Relaxed structures: GaAlB2P4

In GaAlB2P4, every Ga atom was replaced by In or Sb. Each began in the structure of GaAlB2P4, and the atoms and the lattice relaxed within its symmetry.

GaAlB2P4 (P3m1), relaxed in r2SCAN (VASP):
{"group": "P3m1", "cell": {"a": 3.511, "c": 11.888}, "sites": [["Al", "1a", 0, 0, 0.765], ["B", "1a", 0, 0, 0.2397], ["B", "1c", "2/3", "1/3", 0.0183], ["Ga", "1c", "2/3", "1/3", 0.4878], ["P", "1a", 0, 0, 0.406], ["P", "1a", 0, 0, 0.965], ["P", "1c", "2/3", "1/3", 0.1861], ["P", "1c", "2/3", "1/3", 0.6822]]}

GaAlB2P4 (P3m1), relaxed in PBEsol (ABINIT):
{"group": "P3m1", "cell": {"a": 3.494, "c": 11.892}, "sites": [["Al", "1a", 0, 0, 0.7665], ["B", "1a", 0, 0, 0.2387], ["B", "1c", "2/3", "1/3", 0.0186], ["Ga", "1c", "2/3", "1/3", 0.4876], ["P", "1a", 0, 0, 0.4044], ["P", "1a", 0, 0, 0.9667], ["P", "1c", "2/3", "1/3", 0.1862], ["P", "1c", "2/3", "1/3", 0.6813]]}

InAlB2P4 (P3m1), relaxed in PBEsol (ABINIT):
{"group": "P3m1", "cell": {"a": 3.547, "c": 12.272}, "sites": [["Al", "1a", 0, 0, 0.7756], ["B", "1a", 0, 0, 0.2296], ["B", "1c", "2/3", "1/3", 0.0179], ["In", "1c", "2/3", "1/3", 0.4938], ["P", "1a", 0, 0, 0.389], ["P", "1a", 0, 0, 0.9691], ["P", "1c", "2/3", "1/3", 0.18], ["P", "1c", "2/3", "1/3", 0.695]]}

SbAlB2P4 (P3m1), unstable to distortion according to a learned potential, relaxed in PBEsol (ABINIT):
{"group": "P3m1", "cell": {"a": 3.3, "c": 13.949}, "sites": [["Al", "1a", 0, 0, 0.8082], ["B", "1a", 0, 0, 0.2144], ["B", "1c", "2/3", "1/3", 0.0257], ["P", "1a", 0, 0, 0.3552], ["P", "1a", 0, 0, 0.9799], ["P", "1c", "2/3", "1/3", 0.1688], ["P", "1c", "2/3", "1/3", 0.7133], ["Sb", "1c", "2/3", "1/3", 0.4846]]}

SbAlB2P4 (P3m1), held on the lattice of GaAlB2P4, relaxed in r2SCAN (VASP):
{"group": "P3m1", "cell": {"a": 3.511, "c": 11.887}, "sites": [["Al", "1a", 0, 0, 0.7823], ["B", "1a", 0, 0, 0.218], ["B", "1c", "2/3", "1/3", 0.0133], ["P", "1a", 0, 0, 0.376], ["P", "1a", 0, 0, 0.9704], ["P", "1c", "2/3", "1/3", 0.1746], ["P", "1c", "2/3", "1/3", 0.714], ["Sb", "1c", "2/3", "1/3", 0.5015]]}

SbAlB2P4 (P3m1), held on the lattice of GaAlB2P4, relaxed in PBEsol (ABINIT):
{"group": "P3m1", "cell": {"a": 3.494, "c": 11.89}, "sites": [["Al", "1a", 0, 0, 0.7843], ["B", "1a", 0, 0, 0.2161], ["B", "1c", "2/3", "1/3", 0.0133], ["P", "1a", 0, 0, 0.375], ["P", "1a", 0, 0, 0.9734], ["P", "1c", "2/3", "1/3", 0.1753], ["P", "1c", "2/3", "1/3", 0.7116], ["Sb", "1c", "2/3", "1/3", 0.501]]}
